Relaxed structures: Zn6S3SeTe2

In Zn6S3SeTe2, one S atom in 9 (site 1 of 3) was replaced by As or Sb. All runs used one cell of 36 atoms, in which the atoms and the lattice relaxed.

Zn6S3SeTe2 (P3m1), relaxed in PBE (Quantum ESPRESSO):
{"group": "P3m1", "cell": {"a": 4.057, "c": 19.909}, "sites": [["S", "1b", "1/3", "2/3", 0.282], ["S", "1b", "1/3", "2/3", 0.9758], ["S", "1c", "2/3", "1/3", 0.1292], ["Se", "1a", 0, 0, 0.4409], ["Te", "1a", 0, 0, 0.8034], ["Te", "1c", "2/3", "1/3", 0.6165], ["Zn", "1a", 0, 0, 0.3162], ["Zn", "1a", 0, 0, 0.6711], ["Zn", "1b", "1/3", "2/3", 0.1635], ["Zn", "1b", "1/3", "2/3", 0.8583], ["Zn", "1c", "2/3", "1/3", 0.0105], ["Zn", "1c", "2/3", "1/3", 0.4826]]}

As substituting for S (site 1 of 3) in Zn6S3SeTe2 (P3m1), 1 in 9, relaxed in PBE (Quantum ESPRESSO):
{"group": "P31m", "cell": {"a": 7.001, "c": 20.115}, "sites": [["As", "1a", 0, 0, 0.9771], ["S", "1a", 0, 0, 0.2816], ["S", "2b", "1/3", "2/3", 0.2834], ["S", "2b", "1/3", "2/3", 0.9767], ["S", "3c", 0, 0.6627, 0.1314], ["Se", "3c", 0, 0.3332, 0.4401], ["Te", "3c", 0, 0.3356, 0.8009], ["Te", "3c", 0, 0.6686, 0.6144], ["Zn", "1a", 0, 0, 0.1618], ["Zn", "1a", 0, 0, 0.8604], ["Zn", "2b", "1/3", "2/3", 0.1648], ["Zn", "2b", "1/3", "2/3", 0.8629], ["Zn", "3c", 0, 0.3324, 0.315], ["Zn", "3c", 0, 0.3362, 0.6707], ["Zn", "3c", 0, 0.6667, 0.0118], ["Zn", "3c", 0, 0.6667, 0.4803]]}

Sb substituting for S (site 1 of 3) in Zn6S3SeTe2 (P3m1), 1 in 9, relaxed in PBE (Quantum ESPRESSO):
{"group": "P31m", "cell": {"a": 7.04, "c": 20.166}, "sites": [["S", "1a", 0, 0, 0.2819], ["S", "2b", "1/3", "2/3", 0.2851], ["S", "2b", "1/3", "2/3", 0.9762], ["S", "3c", 0, 0.66, 0.1334], ["Sb", "1a", 0, 0, 0.9749], ["Se", "3c", 0, 0.3331, 0.4405], ["Te", "3c", 0, 0.341, 0.799], ["Te", "3c", 0, 0.6699, 0.6138], ["Zn", "1a", 0, 0, 0.1624], ["Zn", "1a", 0, 0, 0.8502], ["Zn", "2b", "1/3", "2/3", 0.1674], ["Zn", "2b", "1/3", "2/3", 0.8615], ["Zn", "3c", 0, 0.3318, 0.3162], ["Zn", "3c", 0, 0.3381, 0.6688], ["Zn", "3c", 0, 0.6496, 0.0146], ["Zn", "3c", 0, 0.6668, 0.4804]]}
